Crystal record: CuFeNi4 (Pmmm)

CuFeNi4 was built from RuFeIr4 (Pmmm) by replacing Ir by Ni, then replacing Ru by Cu.

Method
VASP relaxed the cell in PBEsol, with PBE PAW potentials (Fe, Ni, Cu), a 500 eV cutoff, Gaussian smearing of 0.1 eV. That geometry also served for r2SCAN (VASP). A copy was also relaxed with the machine-learned potential MACE-MPA-0.

Computing times, on virtual CPUs of a shared Intel Xeon server
Method | k-points | One run
PBEsol (VASP) | 14×10×5 | 3.7 min on 2 CPUs
r2SCAN (VASP) | 14×10×5 | 6.5 min on 6 CPUs
MACE-MPA-0 | n/a | under 1 s on 1 CPU
One run is the wall time to compute the 6-atom cell from scratch, at fixed geometry with those k-points, plus any analysis of its bands, orbitals and charges, which differs between methods.

The density of states is a broadened average over interpolated bands, and can be 20% or more from the value at the Fermi level itself. Bulk CuFeNi4 was computed with parallel spins. At its relaxed geometry under PBEsol, the lower of two antiparallel starts ends within 15 meV per magnetic atom, so the true order is left open.

Structure
The crystal is orthorhombic, Pmmm (No. 47), with a = 2.463 Å, b = 3.502 Å, c = 7.414 Å. Its sites are Fe 1a (0, 0, 0); Cu 1h (1/2, 1/2, 1/2); Ni 2q (0, 0, 0.331), 2t (1/2, 1/2, 0.166).

Properties
Formation energy (eV/atom): PBEsol gives −0.003, MACE-MPA-0 gives −0.007
Spin moment per atom (μB): PBEsol gives 0.77, r2SCAN gives 0.88
Volume per atom (Å³): PBEsol gives 10.66, MACE-MPA-0 gives 11.27
Bulk modulus (GPa): MACE-MPA-0 gives 179
Density of states at E_F (states/eV per atom): PBEsol gives 1.23, r2SCAN gives 1.08

It has no band gap in PBEsol, and the states at the Fermi level are mainly Ni d.

Stability
At 0 K, MACE-MPA-0 finds no imaginary vibration in a supercell of 48 atoms.